Ti2RhCu3Al2 (P2/m)

This crystal was derived from Ti2RhCo3Al2 (P2/m; itself made from TiCo3 by substitution) by replacing Co by Cu.

r2SCAN: meta-GGA DFT (VASP), gave the structure
PBEsol: plane-wave DFT (VASP), relaxed for itself
MACE-MPA-0: machine-learned potential, relaxed for itself

Computing times, on virtual CPUs of a shared Intel Xeon server
Method | k-points | One run
r2SCAN (VASP) | 8×10×8 | 3.2 min on 12 CPUs
PBEsol (VASP) | 8×10×8 | 2.1 min on 4 CPUs
MACE-MPA-0 | n/a | under 1 s on 1 CPU
One run is the wall time to compute the 8-atom cell from scratch, at fixed geometry with those k-points, plus any analysis of its bands, orbitals and charges, which differs between methods.

The cell's proportions changed by 23% as it relaxed. The density of states is a broadened average over interpolated bands, and can be 20% or more from the value at the Fermi level itself.

The crystal is monoclinic (P2/m). Its primitive cell in JSON:
{"lattice_angstrom": [[5.5905, 0.0, -0.3748], [0.0, 3.5704, 0.0], [0.0529, 0.0, 5.5451]], "species": ["Al", "Al", "Ti", "Ti", "Cu", "Cu", "Cu", "Rh"], "fractional": [[0.0, 0.5, 0.5], [0.5, 0.5, 0.5], [0.7604, 0.0, 0.7759], [0.2396, 0.0, 0.2241], [0.7383, 0.0, 0.2618], [0.2617, 0.0, 0.7382], [0.5, 0.5, 0.0], [0.0, 0.5, 0.0]]}

Formation energy (eV/atom): r2SCAN gives −0.331, PBEsol gives −0.313, MACE-MPA-0 gives −0.325
Volume per atom (Å³): r2SCAN gives 13.84, PBEsol gives 13.65, MACE-MPA-0 gives 14.15
Bulk modulus (GPa): MACE-MPA-0 gives 134
Density of states at E_F (states/eV per atom): r2SCAN gives 0.59, PBEsol gives 0.65

It has no band gap in r2SCAN.

At 0 K, MACE-MPA-0 finds no imaginary vibration in a supercell of 64 atoms.